Relaxed structures from a DFT study of interstitial Ag in MoSi2 (P6222)

They can include metastable forms and reference structures, such as a clean host or a free molecule. Learned potentials proposed many of the starting structures, and made any amorphous part.

A periodic cell (1 Ag, 54 Mo and 108 Si atoms, charge -1), relaxed in r2SCAN:
163
Lattice="0 0 13.1544 13.7519 0 0 6.876 11.9095 0" pbc="T T T"
Si 13.79 1.301 0.001
Si 6.883 2.669 0.013
Si 11.482 2.714 0.037
Mo 9.184 4.015 0.025
Si 6.879 5.283 0.004
Si 4.586 6.636 -0.001
Si 9.172 6.652 -0.001
Si 18.34 9.234 0.009
Si 13.724 9.294 0.015
Mo 18.382 11.904 0.049
Si 9.143 1.341 0.108
Si 16.068 10.625 0.087
Mo 6.978 0.041 0.265
Si 3.46 0.66 2.168
Si 12.661 0.661 2.202
Mo 1.156 1.994 2.183
Mo 5.701 2.035 2.228
Mo 10.35 2.005 2.215
Si 3.434 3.331 2.183
Si 7.996 3.345 2.195
Si 12.615 3.337 2.198
Si 5.752 4.632 2.186
Si 10.35 4.638 2.191
Si 14.926 4.63 2.178
Mo 8.028 5.975 2.189
Mo 12.611 5.964 2.181
Mo 17.194 5.964 2.186
Si 5.721 7.298 2.181
Si 10.303 7.306 2.177
Si 14.884 7.3 2.183
Si 8.052 8.595 2.176
Si 12.63 8.597 2.186
Si 17.209 8.591 2.198
Mo 5.746 9.921 2.191
Mo 10.315 9.928 2.184
Mo 14.94 9.905 2.248
Si 8.018 11.265 2.184
Si 12.555 11.27 2.226
Si 17.209 11.261 2.222
Si 8.091 0.669 2.283
Si 1.136 0.659 4.375
Si 5.688 0.661 4.374
Si 10.318 0.654 4.364
Mo 3.425 1.99 4.379
Mo 8.033 2.005 4.392
Mo 12.621 1.999 4.377
Si 5.733 3.349 4.368
Si 10.345 3.344 4.377
Si 14.922 3.33 4.373
Si 3.407 4.625 4.366
Si 8.002 4.642 4.37
Si 12.595 4.631 4.37
Mo 5.736 5.972 4.371
Mo 10.317 5.965 4.372
Mo 14.894 5.953 4.368
Si 8.044 7.303 4.369
Si 12.624 7.294 4.363
Si 17.221 7.29 4.369
Si 5.723 8.589 4.365
Si 10.296 8.595 4.366
Si 14.87 8.569 4.376
Mo 8.03 9.927 4.374
Mo 12.595 9.919 4.381
Mo 17.211 9.931 4.391
Si 10.329 11.267 4.37
Si 14.919 11.261 4.375
Si 19.526 11.259 4.37
Mo 11.488 0.012 6.534
Si 9.211 1.314 6.508
Si 6.856 2.745 6.522
Mo 4.566 4.013 6.542
Si 11.459 5.275 6.549
Si 13.749 6.62 6.548
Mo 16.047 7.91 6.54
Si 18.349 9.206 6.54
Si 16 10.571 6.514
Mo 13.733 11.884 6.527
Mo 2.28 0.009 6.559
Si 4.541 1.29 6.551
Si 13.759 1.302 6.563
Si 2.282 2.671 6.565
Si 11.467 2.687 6.563
Mo 9.166 3.998 6.555
Mo 13.75 3.969 6.56
Si 6.871 5.3 6.566
Si 16.041 5.272 6.554
Si 4.579 6.629 6.561
Si 9.163 6.641 6.56
Mo 6.875 7.944 6.568
Mo 11.457 7.926 6.555
Si 9.16 9.237 6.554
Si 13.745 9.219 6.561
Si 6.894 10.612 6.559
Si 11.446 10.607 6.571
Si 7.833 1.013 8.476
Si 17.332 10.97 8.493
Mo 5.69 2.053 8.631
Mo 10.296 1.986 8.725
Si 3.393 3.332 8.745
Si 12.585 3.323 8.749
Si 10.34 4.628 8.732
Mo 12.603 5.92 8.736
Si 10.283 7.292 8.747
Si 14.88 7.253 8.735
Si 12.62 8.518 8.704
Mo 10.26 9.924 8.717
Mo 14.94 9.852 8.731
Si 3.463 0.642 8.786
Si 12.619 0.65 8.756
Mo 14.87 1.992 8.755
Si 8 3.418 8.783
Si 5.728 4.627 8.763
Si 14.91 4.606 8.752
Mo 8.017 5.968 8.761
Mo 17.182 5.955 8.761
Si 5.713 7.281 8.761
Si 17.192 8.513 8.774
Si 8.055 8.586 8.755
Mo 5.732 9.914 8.757
Si 8.012 11.263 8.753
Si 12.565 11.26 8.758
Si 15.947 11.873 9.948
Mo 12.561 9.701 10.787
Si 1.14 0.639 10.946
Si 10.335 3.414 10.944
Mo 14.905 5.934 10.948
Mo 10.308 5.958 10.947
Si 12.611 7.233 10.931
Si 14.835 8.486 10.935
Si 10.264 8.569 10.932
Mo 8.004 9.914 10.947
Si 10.367 11.247 10.944
Ag 5.802 0.613 10.977
Mo 3.372 2.031 10.955
Mo 12.628 2.001 10.96
Mo 8.175 2.07 10.982
Si 5.748 3.262 10.969
Si 14.945 3.326 10.957
Si 3.429 4.609 10.953
Si 8 4.641 10.982
Si 12.604 4.625 10.954
Mo 5.73 5.955 10.954
Si 8.034 7.297 10.956
Si 17.206 7.275 10.976
Si 5.699 8.578 10.964
Mo 17.159 9.905 10.991
Si 19.491 11.257 10.966
Si 10.482 0.997 11.279
Si 14.546 10.88 11.368
Si 4.613 1.291 13.137
Mo 4.593 3.992 13.148
Mo 13.759 3.977 13.148
Si 16.053 5.276 13.145
Si 13.757 6.651 13.138
Mo 6.877 7.943 13.145
Mo 11.468 7.94 13.145
Si 9.188 9.257 13.136
Si 6.895 10.605 13.15
Si 11.501 10.633 13.088
Mo 9.167 11.902 13.148
Si 2.306 2.674 13.152
Si 11.469 5.295 13.152
Mo 16.04 7.936 13.152

A periodic cell (1 Ag, 24 Mo and 48 Si atoms, net moment 1 μB), relaxed in HSE06:
73
Lattice="0 -7.9397 -6.5772 0 -7.9397 6.5772 -9.1679 0 -6.5772" pbc="T T T"
Si -7.946 -8.584 -10.985
Si -4.82 -7.899 -9.878
Mo -8.02 -9.947 -8.766
Si -7.939 -7.274 -8.801
Mo -5.695 -5.874 -8.758
Si -7.951 -4.601 -8.783
Si -5.837 -9.077 -8.412
Si -6.85 -13.173 -6.666
Si -9.118 -14.558 -6.621
Mo -9.114 -11.921 -6.636
Si -6.837 -10.645 -6.551
Si -9.133 -9.223 -6.608
Mo -2.225 -7.918 -6.556
Si -9.105 -6.626 -6.622
Si -4.554 -6.602 -6.58
Si -6.845 -5.251 -6.597
Mo -9.122 -3.961 -6.596
Si -6.83 -2.669 -6.595
Si -9.125 -1.283 -6.602
Si -4.465 -9.238 -6.5
Mo -6.837 -7.929 -6.547
Si -5.82 -14.737 -4.822
Mo -7.994 -13.855 -4.444
Si -5.681 -12.416 -4.369
Si -7.974 -11.248 -4.394
Si -3.354 -11.236 -4.413
Mo -5.67 -9.904 -4.404
Mo -1.082 -9.911 -4.409
Si -7.992 -8.596 -4.406
Si -3.376 -8.568 -4.377
Si -5.66 -7.282 -4.401
Si -1.048 -7.272 -4.413
Mo -7.991 -5.95 -4.411
Mo -3.391 -5.947 -4.409
Si -5.715 -4.626 -4.436
Si -1.105 -4.602 -4.417
Si -7.973 -3.317 -4.421
Si -3.361 -3.331 -4.397
Mo -5.777 -2.071 -4.406
Si -3.399 -7.281 -2.267
Mo -1.047 -5.917 -2.256
Si -5.693 -3.458 -2.251
Mo -1.104 -13.885 -2.234
Si -3.379 -12.491 -2.207
Si -1.147 -11.25 -2.215
Si -5.711 -11.223 -2.177
Mo -7.957 -9.917 -2.197
Mo -3.407 -9.915 -2.223
Si -5.658 -8.578 -2.221
Si -1.023 -8.556 -2.248
Si -8.023 -7.29 -2.241
Mo -5.679 -5.962 -2.244
Si -7.968 -4.62 -2.248
Si -3.335 -4.614 -2.215
Si -1.099 -3.322 -2.217
Mo -3.403 -2.035 -2.116
Si -3.224 -15.023 -2.024
Mo -2.177 -7.869 -0.188
Si -4.59 -9.227 -0.051
Mo -6.875 -7.907 -0.088
Si -4.426 -6.613 -0.133
Si -2.244 -13.175 -0.006
Mo -4.528 -11.907 -0.011
Si -2.229 -10.575 -0.03
Si -2.224 -5.262 -0.045
Mo -4.539 -3.971 -0.021
Si -2.213 -2.686 -0.018
Ag -3.247 -8.765 1.979
Si -1.103 -7.305 2.141
Mo -0.965 -9.993 2.166
Mo -3.414 -5.857 2.159
Si -1.119 -4.601 2.156
Si -1.088 -8.61 4.35

A periodic cell (1 Ag, 24 Mo and 48 Si atoms, net moment 1 μB), relaxed in DD-RSH-CAM:
73
Lattice="0 -7.9397 -6.5772 0 -7.9397 6.5772 -9.1679 0 -6.5772" pbc="T T T"
Si -7.945 -8.584 -10.985
Si -4.821 -7.899 -9.876
Mo -8.024 -9.949 -8.769
Si -7.938 -7.275 -8.801
Mo -5.697 -5.875 -8.76
Si -7.952 -4.603 -8.784
Si -5.839 -9.08 -8.408
Si -6.85 -13.175 -6.665
Si -9.118 -14.557 -6.622
Mo -9.114 -11.919 -6.633
Si -6.837 -10.644 -6.551
Si -9.133 -9.224 -6.608
Mo -2.224 -7.919 -6.552
Si -9.103 -6.624 -6.623
Si -4.554 -6.601 -6.58
Si -6.846 -5.253 -6.599
Mo -9.121 -3.96 -6.596
Si -6.83 -2.667 -6.595
Si -9.125 -1.284 -6.603
Si -4.464 -9.239 -6.498
Mo -6.838 -7.928 -6.544
Si -5.823 -14.735 -4.824
Mo -7.999 -13.853 -4.443
Si -5.681 -12.415 -4.367
Si -7.974 -11.247 -4.393
Si -3.355 -11.235 -4.413
Mo -5.67 -9.903 -4.404
Mo -1.081 -9.91 -4.411
Si -7.991 -8.596 -4.405
Si -3.374 -8.569 -4.376
Si -5.661 -7.281 -4.401
Si -1.05 -7.272 -4.413
Mo -7.99 -5.949 -4.412
Mo -3.391 -5.948 -4.411
Si -5.714 -4.627 -4.436
Si -1.106 -4.603 -4.416
Si -7.974 -3.316 -4.421
Si -3.363 -3.333 -4.396
Mo -5.778 -2.071 -4.404
Si -3.398 -7.28 -2.267
Mo -1.049 -5.919 -2.255
Si -5.692 -3.46 -2.251
Mo -1.1 -13.883 -2.235
Si -3.38 -12.492 -2.208
Si -5.71 -11.222 -2.176
Si -1.146 -11.249 -2.215
Mo -7.958 -9.917 -2.199
Mo -3.406 -9.913 -2.224
Si -5.66 -8.58 -2.222
Si -1.024 -8.558 -2.249
Si -8.022 -7.289 -2.242
Mo -5.679 -5.964 -2.244
Si -7.969 -4.622 -2.248
Si -3.337 -4.616 -2.214
Si -1.099 -3.321 -2.217
Mo -3.404 -2.034 -2.116
Si -3.221 -15.021 -2.022
Mo -2.174 -7.87 -0.189
Si -4.592 -9.23 -0.054
Mo -6.876 -7.908 -0.089
Si -4.424 -6.613 -0.134
Si -2.244 -13.176 -0.007
Mo -4.529 -11.907 -0.01
Si -2.229 -10.574 -0.03
Si -2.224 -5.264 -0.044
Mo -4.539 -3.971 -0.02
Si -2.212 -2.685 -0.018
Ag -3.243 -8.762 1.979
Si -1.1 -7.302 2.14
Mo -0.963 -9.995 2.165
Mo -3.412 -5.856 2.159
Si -1.117 -4.601 2.157
Si -1.09 -8.61 4.349

A periodic cell (24 Mo and 48 Si atoms), relaxed in HSE06:
72
Lattice="0 -7.9397 -6.5772 0 -7.9397 6.5772 -9.1679 0 -6.5772" pbc="T T T"
Si -8.038 -8.591 -10.961
Mo -8.024 -9.925 -8.772
Si -5.709 -8.592 -8.769
Si -8.047 -7.289 -8.77
Mo -5.732 -5.956 -8.772
Si -8.001 -4.622 -8.769
Si -9.158 -14.579 -6.578
Si -6.882 -13.21 -6.578
Mo -9.165 -11.909 -6.573
Mo -4.581 -11.909 -6.573
Si -6.866 -10.609 -6.578
Si -4.59 -9.24 -6.578
Mo -6.873 -7.94 -6.573
Mo -2.289 -7.94 -6.573
Si -9.158 -6.64 -6.578
Si -4.574 -6.639 -6.578
Si -6.882 -5.27 -6.578
Mo -9.165 -3.97 -6.573
Mo -4.581 -3.97 -6.573
Si -6.866 -2.67 -6.578
Si -5.714 -15.227 -4.385
Mo -8.023 -13.893 -4.388
Si -5.746 -12.561 -4.383
Si -8.006 -11.257 -4.385
Si -3.422 -11.257 -4.385
Mo -5.731 -9.923 -4.388
Mo -1.147 -9.923 -4.388
Si -8.038 -8.591 -4.383
Si -3.454 -8.591 -4.383
Si -5.714 -7.287 -4.385
Si -1.13 -7.287 -4.385
Mo -8.023 -5.953 -4.388
Mo -3.439 -5.953 -4.388
Si -5.746 -4.621 -4.383
Si -1.162 -4.621 -4.383
Si -8.006 -3.317 -4.385
Si -3.422 -3.317 -4.385
Mo -5.731 -1.983 -4.388
Si -3.463 -15.228 -2.192
Mo -1.148 -13.895 -2.195
Si -3.417 -12.562 -2.192
Si -5.755 -11.258 -2.192
Si -1.171 -11.258 -2.192
Mo -8.024 -9.926 -2.194
Mo -3.44 -9.925 -2.195
Si -5.709 -8.592 -2.192
Si -1.125 -8.592 -2.192
Si -8.047 -7.289 -2.192
Si -3.463 -7.289 -2.192
Mo -5.732 -5.956 -2.195
Mo -1.148 -5.956 -2.195
Si -8.001 -4.622 -2.192
Si -3.417 -4.622 -2.192
Si -5.755 -3.319 -2.192
Si -1.171 -3.319 -2.192
Mo -3.44 -1.986 -2.195
Si -2.298 -13.21 -0.001
Si -2.282 -10.609 -0.001
Si -4.59 -9.24 -0.001
Si -0.006 -9.24 -0.001
Mo -6.873 -7.939 0.005
Mo -2.289 -7.94 0.005
Si -4.574 -6.639 -0.001
Si -2.298 -5.27 -0.001
Si -2.282 -2.67 -0.001
Si -0.006 -1.3 -0.001
Mo -1.147 -9.923 2.189
Si -3.454 -8.591 2.194
Si -1.13 -7.287 2.192
Mo -3.439 -5.953 2.189
Si -1.162 -4.621 2.194
Si -1.125 -8.592 4.386

A periodic cell (1 Ag, 24 Mo and 48 Si atoms, charge +1), relaxed in HSE06:
73
Lattice="0 -7.9397 -6.5772 0 -7.9397 6.5772 -9.1679 0 -6.5772" pbc="T T T"
Ag -9.147 -7.932 -12.064
Si -7.603 -8.551 -10.646
Si -7.948 -4.6 -8.767
Mo -7.987 -9.938 -8.715
Si -5.671 -8.568 -8.739
Si -8.045 -7.218 -8.706
Mo -5.685 -5.931 -8.742
Si -8.912 -14.222 -6.903
Si -6.769 -13.165 -6.571
Mo -9.144 -11.868 -6.585
Mo -4.565 -11.901 -6.56
Si -6.838 -10.6 -6.566
Si -9.15 -9.222 -6.554
Si -4.592 -9.239 -6.594
Mo -2.372 -8.003 -6.649
Mo -6.864 -7.922 -6.574
Si -9.148 -6.639 -6.553
Si -4.568 -6.644 -6.587
Si -6.854 -5.246 -6.57
Mo -9.153 -3.994 -6.587
Si -6.862 -2.611 -6.569
Mo -4.564 -3.961 -6.547
Si -5.618 -15.149 -4.402
Si -7.97 -11.26 -4.381
Mo -5.714 -9.91 -4.392
Si -3.515 -8.652 -4.398
Si -8.015 -8.59 -4.41
Si -5.706 -7.268 -4.398
Mo -8.008 -5.938 -4.392
Mo -3.449 -5.946 -4.384
Si -1.11 -4.669 -4.407
Si -5.761 -4.586 -4.389
Si -8.023 -3.253 -4.408
Si -3.373 -3.336 -4.391
Mo -5.683 -1.976 -4.386
Mo -7.905 -13.828 -4.317
Si -5.716 -12.531 -4.344
Si -3.419 -11.271 -4.346
Mo -1.231 -9.973 -4.32
Si -1.527 -7.309 -4.074
Si -7.986 -7.32 -2.265
Si -3.474 -15.23 -2.202
Mo -1.15 -13.871 -2.246
Si -3.414 -12.566 -2.162
Si -1.192 -11.265 -2.19
Si -5.724 -11.238 -2.162
Mo -7.988 -9.935 -2.244
Mo -3.455 -9.936 -2.165
Si -5.666 -8.575 -2.2
Si -3.466 -7.297 -2.164
Mo -5.68 -5.914 -2.229
Si -7.95 -4.583 -2.239
Si -3.426 -4.611 -2.192
Si -5.713 -3.316 -2.192
Si -1.189 -3.343 -2.241
Mo -3.46 -2.012 -2.231
Si -1.095 -8.646 -2.13
Mo -1.154 -5.928 -2.139
Si -0.226 -1.641 -0.328
Mo -6.756 -7.858 -0.072
Si -2.269 -13.25 0.007
Si -2.276 -10.617 0.007
Si -4.562 -9.219 -0.01
Mo -2.265 -7.94 0.003
Si -4.538 -6.623 -0.018
Si -2.292 -5.263 0.012
Si -2.364 -2.7 0.007
Mo -1.127 -9.923 2.183
Si -3.427 -8.593 2.18
Si -1.118 -7.273 2.165
Mo -3.423 -5.951 2.186
Si -1.163 -4.601 2.198
Si -1.154 -8.544 4.309

A periodic cell (1 Ag, 24 Mo and 48 Si atoms, atomic moments summing to 0.8 μB), relaxed in HSE06:
73
Lattice="0 -7.9397 -6.5772 0 -7.9397 6.5772 -9.1679 0 -6.5772" pbc="T T T"
Si -7.946 -8.584 -10.984
Si -4.821 -7.899 -9.876
Mo -8.02 -9.947 -8.766
Si -7.94 -7.274 -8.801
Mo -5.696 -5.874 -8.757
Si -7.951 -4.601 -8.783
Si -5.836 -9.078 -8.412
Si -6.85 -13.173 -6.666
Si -9.118 -14.558 -6.622
Mo -9.114 -11.921 -6.636
Si -6.837 -10.646 -6.551
Si -9.133 -9.223 -6.608
Mo -2.225 -7.917 -6.556
Si -9.105 -6.626 -6.623
Si -4.554 -6.602 -6.58
Si -6.845 -5.251 -6.597
Mo -9.122 -3.961 -6.596
Si -6.829 -2.669 -6.595
Si -9.125 -1.282 -6.602
Si -4.465 -9.238 -6.5
Mo -6.837 -7.929 -6.547
Si -5.819 -14.736 -4.821
Mo -7.994 -13.856 -4.444
Si -5.681 -12.417 -4.368
Si -7.973 -11.248 -4.394
Si -3.354 -11.236 -4.413
Mo -5.67 -9.904 -4.404
Mo -1.082 -9.911 -4.409
Si -7.993 -8.595 -4.405
Si -3.376 -8.568 -4.377
Si -5.659 -7.282 -4.401
Si -1.048 -7.272 -4.413
Mo -7.991 -5.95 -4.411
Mo -3.391 -5.947 -4.409
Si -5.715 -4.626 -4.435
Si -1.106 -4.601 -4.417
Si -7.973 -3.317 -4.421
Si -3.36 -3.331 -4.397
Mo -5.776 -2.071 -4.406
Si -3.4 -7.281 -2.267
Mo -1.047 -5.917 -2.256
Si -5.693 -3.458 -2.251
Mo -1.105 -13.885 -2.234
Si -3.378 -12.491 -2.207
Si -1.147 -11.25 -2.215
Si -5.711 -11.223 -2.177
Mo -7.957 -9.917 -2.197
Mo -3.407 -9.915 -2.223
Si -5.658 -8.578 -2.221
Si -1.023 -8.556 -2.248
Si -8.024 -7.29 -2.242
Mo -5.679 -5.962 -2.244
Si -7.967 -4.62 -2.248
Si -3.335 -4.614 -2.215
Si -1.099 -3.322 -2.217
Mo -3.403 -2.035 -2.116
Si -3.226 -15.023 -2.024
Mo -2.177 -7.87 -0.188
Si -4.59 -9.227 -0.053
Mo -6.874 -7.907 -0.088
Si -4.426 -6.613 -0.132
Si -2.244 -13.175 -0.006
Mo -4.528 -11.907 -0.011
Si -2.229 -10.575 -0.03
Si -2.225 -5.262 -0.046
Mo -4.539 -3.971 -0.021
Si -2.214 -2.687 -0.018
Ag -3.246 -8.765 1.979
Si -1.103 -7.306 2.14
Mo -0.965 -9.993 2.166
Mo -3.413 -5.856 2.16
Si -1.12 -4.601 2.156
Si -1.088 -8.61 4.35

A periodic cell (1 Ag, 24 Mo and 48 Si atoms, charge -1), relaxed in HSE06:
73
Lattice="0 -7.9397 -6.5772 0 -7.9397 6.5772 -9.1679 0 -6.5772" pbc="T T T"
Si -8.056 -8.632 -10.934
Mo -8.102 -6.026 -10.774
Mo -8.085 -9.911 -8.785
Si -5.729 -8.664 -8.735
Si -8.083 -7.356 -8.718
Mo -5.72 -5.995 -8.736
Si -8.009 -4.67 -8.701
Si -6.746 -11.661 -7.628
Si -4.595 -9.317 -6.562
Mo -2.294 -7.989 -6.56
Si -4.567 -6.691 -6.563
Si -6.9 -5.301 -6.581
Mo -4.59 -4.016 -6.557
Si -6.877 -2.724 -6.562
Si -9.135 -14.614 -6.53
Mo -6.879 -7.926 -6.516
Mo -9.154 -4.005 -6.536
Ag -6.774 -13.485 -6.36
Si -7.207 -10.258 -6.143
Si -5.782 -4.713 -4.452
Si -3.42 -11.284 -4.36
Mo -1.168 -9.955 -4.361
Si -3.447 -8.634 -4.374
Si -5.676 -7.337 -4.365
Si -1.145 -7.319 -4.371
Mo -8.068 -5.987 -4.388
Mo -3.398 -6.001 -4.397
Si -3.373 -3.37 -4.4
Si -8.001 -3.331 -4.354
Mo -5.696 -2.026 -4.386
Si -5.731 -15.269 -4.346
Si -5.726 -12.558 -4.321
Si -8.084 -11.38 -4.27
Mo -5.719 -9.903 -4.287
Si -8.087 -8.584 -4.295
Si -1.164 -4.68 -4.348
Si -5.235 -3.455 -2.527
Mo -5.687 -6.036 -2.287
Si -8.236 -4.746 -2.311
Si -3.483 -15.285 -2.169
Mo -1.157 -13.927 -2.153
Si -3.428 -12.605 -2.171
Si -5.773 -11.304 -2.155
Si -1.224 -11.267 -2.179
Mo -8.058 -9.993 -2.181
Mo -3.436 -9.965 -2.164
Si -5.701 -8.625 -2.161
Si -1.16 -8.614 -2.193
Si -3.47 -7.338 -2.189
Si -1.158 -3.349 -2.16
Mo -3.383 -1.996 -2.205
Si -8.015 -7.326 -2.133
Mo -1.182 -6.008 -2.125
Si -3.316 -4.764 -2.123
Si -2.306 -13.229 0.024
Mo -0.096 -11.884 0.018
Si -2.301 -10.644 0.015
Si -4.59 -9.294 0.013
Si -0.13 -9.235 0
Mo -6.887 -8.147 0.021
Mo -2.312 -7.98 0.038
Si -4.558 -6.705 0.005
Si -0.011 -6.672 0.029
Mo -4.425 -3.979 0.023
Si -2.267 -2.697 0.028
Si -0.006 -1.358 0.03
Si -2.286 -5.3 0.055
Mo -1.172 -9.939 2.223
Si -3.46 -8.607 2.207
Si -1.168 -7.323 2.226
Mo -3.416 -6.001 2.231
Si -1.175 -4.65 2.21
Si -1.104 -8.618 4.415

A periodic cell (24 Mo and 48 Si atoms), relaxed in DD-RSH-CAM:
72
Lattice="0 -7.9397 -6.5772 0 -7.9397 6.5772 -9.1679 0 -6.5772" pbc="T T T"
Si -8.038 -8.591 -10.961
Mo -8.024 -9.925 -8.772
Si -5.709 -8.592 -8.769
Si -8.047 -7.289 -8.77
Mo -5.732 -5.956 -8.772
Si -8.001 -4.622 -8.769
Si -9.158 -14.579 -6.578
Si -6.882 -13.21 -6.578
Mo -9.165 -11.909 -6.573
Mo -4.581 -11.909 -6.573
Si -6.866 -10.609 -6.578
Si -4.59 -9.24 -6.578
Mo -6.873 -7.94 -6.573
Mo -2.289 -7.94 -6.573
Si -9.158 -6.64 -6.578
Si -4.574 -6.639 -6.578
Si -6.882 -5.27 -6.578
Mo -9.165 -3.97 -6.573
Mo -4.581 -3.97 -6.573
Si -6.866 -2.67 -6.578
Si -5.714 -15.227 -4.385
Mo -8.023 -13.893 -4.388
Si -5.746 -12.561 -4.383
Si -8.006 -11.257 -4.385
Si -3.422 -11.257 -4.385
Mo -5.731 -9.923 -4.388
Mo -1.147 -9.923 -4.388
Si -8.038 -8.591 -4.383
Si -3.454 -8.591 -4.383
Si -5.714 -7.287 -4.385
Si -1.13 -7.287 -4.385
Mo -8.023 -5.953 -4.388
Mo -3.439 -5.953 -4.388
Si -5.746 -4.621 -4.383
Si -1.162 -4.621 -4.383
Si -8.006 -3.317 -4.385
Si -3.422 -3.317 -4.385
Mo -5.731 -1.983 -4.388
Si -3.463 -15.228 -2.192
Mo -1.148 -13.895 -2.195
Si -3.417 -12.562 -2.192
Si -5.755 -11.258 -2.192
Si -1.171 -11.258 -2.192
Mo -8.024 -9.926 -2.194
Mo -3.44 -9.925 -2.195
Si -5.709 -8.592 -2.192
Si -1.125 -8.592 -2.192
Si -8.047 -7.289 -2.192
Si -3.463 -7.289 -2.192
Mo -5.732 -5.956 -2.195
Mo -1.148 -5.956 -2.195
Si -8.001 -4.622 -2.192
Si -3.417 -4.622 -2.192
Si -5.755 -3.319 -2.192
Si -1.171 -3.319 -2.192
Mo -3.44 -1.986 -2.195
Si -2.298 -13.21 -0.001
Si -2.282 -10.609 -0.001
Si -4.59 -9.24 -0.001
Si -0.006 -9.24 -0.001
Mo -6.873 -7.939 0.005
Mo -2.289 -7.94 0.005
Si -4.574 -6.639 -0.001
Si -2.298 -5.27 -0.001
Si -2.282 -2.67 -0.001
Si -0.006 -1.3 -0.001
Mo -1.147 -9.923 2.189
Si -3.454 -8.591 2.194
Si -1.13 -7.287 2.192
Mo -3.439 -5.953 2.189
Si -1.162 -4.621 2.194
Si -1.125 -8.592 4.386

A periodic cell (1 Ag, 24 Mo and 48 Si atoms, charge +1), relaxed in DD-RSH-CAM:
73
Lattice="0 -7.9397 -6.5772 0 -7.9397 6.5772 -9.1679 0 -6.5772" pbc="T T T"
Ag -9.146 -7.933 -12.064
Si -7.599 -8.552 -10.643
Si -7.95 -4.599 -8.766
Mo -7.987 -9.94 -8.714
Si -5.672 -8.569 -8.74
Si -8.044 -7.217 -8.706
Mo -5.686 -5.931 -8.743
Si -8.912 -14.217 -6.905
Si -6.769 -13.165 -6.569
Mo -9.145 -11.863 -6.581
Mo -4.565 -11.901 -6.56
Si -6.837 -10.598 -6.566
Si -9.15 -9.222 -6.554
Si -4.592 -9.24 -6.594
Mo -2.375 -7.998 -6.648
Mo -6.862 -7.922 -6.573
Si -9.148 -6.639 -6.554
Si -4.568 -6.642 -6.587
Si -6.854 -5.248 -6.57
Mo -9.153 -3.999 -6.582
Si -6.862 -2.61 -6.57
Mo -4.564 -3.961 -6.548
Si -5.619 -15.148 -4.403
Si -7.972 -11.258 -4.38
Mo -5.714 -9.911 -4.392
Si -3.514 -8.653 -4.4
Si -8.013 -8.59 -4.41
Si -5.708 -7.267 -4.397
Mo -8.009 -5.937 -4.393
Mo -3.455 -5.943 -4.387
Si -1.109 -4.67 -4.406
Si -5.761 -4.586 -4.389
Si -8.024 -3.252 -4.407
Si -3.373 -3.336 -4.391
Mo -5.678 -1.979 -4.388
Mo -7.907 -13.824 -4.317
Si -5.715 -12.531 -4.343
Si -3.42 -11.271 -4.346
Mo -1.229 -9.978 -4.32
Si -1.531 -7.308 -4.071
Si -7.985 -7.321 -2.265
Si -3.473 -15.228 -2.203
Mo -1.151 -13.871 -2.248
Si -3.415 -12.567 -2.162
Si -1.189 -11.266 -2.189
Si -5.723 -11.237 -2.161
Mo -7.988 -9.934 -2.246
Mo -3.454 -9.935 -2.167
Si -5.666 -8.577 -2.201
Si -3.465 -7.297 -2.165
Mo -5.681 -5.915 -2.229
Si -7.951 -4.583 -2.238
Si -3.426 -4.612 -2.192
Si -5.712 -3.315 -2.192
Si -1.188 -3.342 -2.24
Mo -3.46 -2.011 -2.232
Si -1.095 -8.647 -2.13
Mo -1.152 -5.927 -2.138
Si -0.227 -1.647 -0.331
Mo -6.753 -7.861 -0.072
Si -2.269 -13.251 0.006
Si -2.276 -10.615 0.007
Si -4.562 -9.221 -0.011
Mo -2.265 -7.94 0.003
Si -4.537 -6.622 -0.019
Si -2.293 -5.265 0.011
Si -2.365 -2.699 0.008
Mo -1.126 -9.923 2.184
Si -3.425 -8.594 2.18
Si -1.12 -7.272 2.165
Mo -3.424 -5.95 2.184
Si -1.161 -4.603 2.198
Si -1.156 -8.544 4.309

A periodic cell (1 Ag, 24 Mo and 48 Si atoms, atomic moments summing to 0.8 μB), relaxed in DD-RSH-CAM:
73
Lattice="0 -7.9397 -6.5772 0 -7.9397 6.5772 -9.1679 0 -6.5772" pbc="T T T"
Si -7.945 -8.584 -10.985
Si -4.822 -7.898 -9.873
Mo -8.024 -9.948 -8.769
Si -7.938 -7.274 -8.801
Mo -5.698 -5.873 -8.757
Si -7.952 -4.602 -8.784
Si -5.837 -9.08 -8.409
Si -6.851 -13.174 -6.666
Si -9.118 -14.557 -6.622
Mo -9.114 -11.92 -6.634
Si -6.837 -10.645 -6.551
Si -9.132 -9.224 -6.609
Mo -2.224 -7.919 -6.551
Si -9.103 -6.625 -6.623
Si -4.554 -6.602 -6.58
Si -6.846 -5.252 -6.598
Mo -9.122 -3.96 -6.596
Si -6.83 -2.668 -6.596
Si -9.125 -1.283 -6.603
Si -4.464 -9.238 -6.499
Mo -6.837 -7.928 -6.543
Si -5.82 -14.735 -4.822
Mo -7.999 -13.854 -4.444
Si -5.68 -12.416 -4.366
Si -7.972 -11.248 -4.394
Si -3.354 -11.235 -4.412
Mo -5.67 -9.902 -4.405
Mo -1.081 -9.91 -4.41
Si -7.991 -8.595 -4.406
Si -3.375 -8.569 -4.376
Si -5.661 -7.281 -4.401
Si -1.049 -7.272 -4.413
Mo -7.992 -5.949 -4.412
Mo -3.393 -5.948 -4.411
Si -5.715 -4.627 -4.435
Si -1.107 -4.603 -4.416
Si -7.974 -3.316 -4.421
Si -3.362 -3.333 -4.396
Mo -5.779 -2.073 -4.406
Si -3.399 -7.28 -2.268
Mo -1.048 -5.918 -2.255
Si -5.692 -3.458 -2.252
Mo -1.101 -13.884 -2.235
Si -3.38 -12.492 -2.207
Si -5.71 -11.222 -2.177
Si -1.147 -11.25 -2.214
Mo -7.958 -9.917 -2.199
Mo -3.407 -9.914 -2.224
Si -5.66 -8.579 -2.222
Si -1.023 -8.558 -2.25
Si -8.023 -7.289 -2.242
Mo -5.679 -5.964 -2.243
Si -7.968 -4.621 -2.248
Si -3.337 -4.615 -2.215
Si -1.099 -3.321 -2.217
Mo -3.401 -2.035 -2.115
Si -3.224 -15.022 -2.023
Mo -2.174 -7.87 -0.193
Si -4.592 -9.229 -0.055
Mo -6.876 -7.908 -0.088
Si -4.424 -6.614 -0.133
Si -2.244 -13.176 -0.007
Mo -4.529 -11.907 -0.01
Si -2.229 -10.574 -0.03
Si -2.224 -5.263 -0.045
Mo -4.54 -3.971 -0.019
Si -2.213 -2.685 -0.017
Ag -3.244 -8.762 1.978
Si -1.101 -7.303 2.139
Mo -0.962 -9.996 2.165
Mo -3.41 -5.854 2.159
Si -1.118 -4.601 2.157
Si -1.09 -8.61 4.349
